Relaxed structures: MoTe2

The amount of Bi in a sheet of MoTe2 was varied, by putting it in place of one Mo atom in cells of 36, 24 and 12 atoms. In each cell the atoms and the in-plane lattice relaxed.

Bi substituting for Mo in a sheet of MoTe2, 8.33% Bi, relaxed in PBEsol (GPAW):
36
Lattice="-6.3376 10.3094 0 -6.3376 -10.3094 0 0 0 17.1072" pbc="T T F"
Te -6.766 -6.015 6.492
Te -6.747 -2.659 6.475
Te -1.107 0.859 6.501
Te -6.747 4.377 6.475
Te -6.766 7.733 6.492
Te -6.898 0.859 6.614
Te -9.806 -1.163 6.937
Te -9.806 2.881 6.937
Te -9.927 -4.304 7.018
Te -3.59 -4.287 7.018
Te -3.627 -0.932 7.082
Te -3.627 2.65 7.082
Mo -7.506 -4.324 8.448
Mo -7.506 6.042 8.448
Mo -7.522 -7.57 8.501
Mo -7.481 -1.06 8.474
Mo -1.185 -1.021 8.501
Mo -7.481 2.778 8.474
Bi -11.335 0.859 8.634
Mo -5.146 0.859 8.606
Mo -5.213 -5.888 8.657
Mo -5.193 -2.621 8.655
Mo -5.193 4.339 8.655
Mo -5.213 7.606 8.657
Te -9.077 -2.624 10.042
Te -2.751 -2.621 10.044
Te -2.677 0.859 9.98
Te -9.077 4.342 10.042
Te -2.751 4.339 10.044
Te -8.709 0.859 10.109
Te -5.9 -4.24 10.635
Te -5.791 -0.855 10.573
Te -5.791 2.573 10.573
Te -5.9 5.958 10.635
Te -6.002 -7.483 10.711
Te -6.002 9.201 10.711

Bi substituting for Mo in a sheet of MoTe2, 12.5% Bi, relaxed in PBEsol (GPAW):
24
Lattice="-6.3303 6.9187 0 -6.3303 -6.9187 0 0 0 17.1072" pbc="T T F"
Te -1.021 0.865 6.373
Te -6.688 -2.67 6.491
Te -6.688 4.399 6.491
Te -6.955 0.865 6.652
Te -9.771 -1.222 6.878
Te -9.771 2.951 6.878
Te -3.61 -0.891 7.096
Te -3.61 2.621 7.096
Mo -7.476 -4.301 8.472
Mo -7.511 -1.108 8.485
Mo -1.146 -0.888 8.472
Bi -11.294 0.865 8.497
Mo -7.511 2.838 8.485
Mo -5.188 0.865 8.631
Mo -5.209 -2.571 8.691
Mo -5.209 4.301 8.691
Te -2.719 0.865 9.987
Te -9.052 -2.668 10.093
Te -2.722 -2.522 10.093
Te -8.754 0.865 10.059
Te -5.854 -0.832 10.604
Te -5.854 2.561 10.604
Te -5.992 -4.131 10.734
Te -5.992 5.86 10.734

Bi substituting for Mo in a sheet of MoTe2, 25% Bi, relaxed in PBEsol (GPAW):
12
Lattice="0 -7.2064 0 6.3119 3.6032 0 0 0 17.1072" pbc="T T F"
Te 5.264 -2.702 6.491
Te 5.964 0.901 6.451
Te 2.811 -4.425 6.986
Te 2.811 -0.979 6.986
Mo 5.127 -0.602 8.492
Mo 5.127 2.404 8.492
Bi 1.027 -6.306 8.633
Mo 1.263 -2.702 8.555
Te 3.814 -2.702 9.922
Te 3.802 0.901 10.25
Te 0.43 -4.172 10.693
Te 0.43 -1.233 10.693
